Relaxed structures: VAu3

One point defect at a time was put into VAu3: V vacancy; Au-on-V antisite. The perfect cell has 32 atoms. Its lattice was held, and the atoms relaxed.

A neutral V vacancy in VAu3 (I4/mmm), 32-atom cell, spin-polarized, relaxed in r2SCAN:
{"group": "I4/mmm", "cell": {"a": 8.25, "c": 15.874}, "sites": [["Au", "4d", 0, 0.5, 0.25], ["Au", "4e", 0, 0, 0.2498], ["Au", "8h", 0.2468, 0.2468, 0], ["Au", "16n", 0, 0.2486, 0.1249], ["Au", "16n", 0, 0.2504, 0.3764], ["V", "2b", 0, 0, 0.5], ["V", "4c", 0, 0.5, 0], ["V", "8f", 0.25, 0.25, 0.25]]}

A neutral V vacancy in VAu3 (I4/mmm), 32-atom cell, spin-polarized, relaxed in PBEsol:
{"group": "I4/mmm", "cell": {"a": 8.202, "c": 15.5}, "sites": [["Au", "4d", 0, 0.5, 0.25], ["Au", "4e", 0, 0, 0.2491], ["Au", "8h", 0.2497, 0.2497, 0], ["Au", "16n", 0, 0.2492, 0.124], ["Au", "16n", 0, 0.2505, 0.3752], ["V", "2b", 0, 0, 0.5], ["V", "4c", 0, 0.5, 0], ["V", "8f", 0.25, 0.25, 0.25]]}

A neutral Au-on-V antisite in VAu3 (I4/mmm), 32-atom cell, spin-polarized, relaxed in r2SCAN:
{"group": "I4/mmm", "cell": {"a": 8.25, "c": 15.874}, "sites": [["Au", "2a", 0, 0, 0], ["Au", "4d", 0, 0.5, 0.25], ["Au", "4e", 0, 0, 0.2499], ["Au", "8h", 0.2488, 0.2488, 0.5], ["Au", "16n", 0, 0.2489, 0.3759], ["Au", "16n", 0, 0.2526, 0.1274], ["V", "2b", 0, 0, 0.5], ["V", "4c", 0, 0.5, 0], ["V", "8f", 0.25, 0.25, 0.25]]}

A neutral Au-on-V antisite in VAu3 (I4/mmm), 32-atom cell, spin-polarized, relaxed in PBEsol:
{"group": "I4/mmm", "cell": {"a": 8.202, "c": 15.5}, "sites": [["Au", "2a", 0, 0, 0], ["Au", "4d", 0, 0.5, 0.25], ["Au", "4e", 0, 0, 0.2491], ["Au", "8h", 0.247, 0.247, 0.5], ["Au", "16n", 0, 0.249, 0.3747], ["Au", "16n", 0, 0.2536, 0.1265], ["V", "2b", 0, 0, 0.5], ["V", "4c", 0, 0.5, 0], ["V", "8f", 0.25, 0.25, 0.25]]}
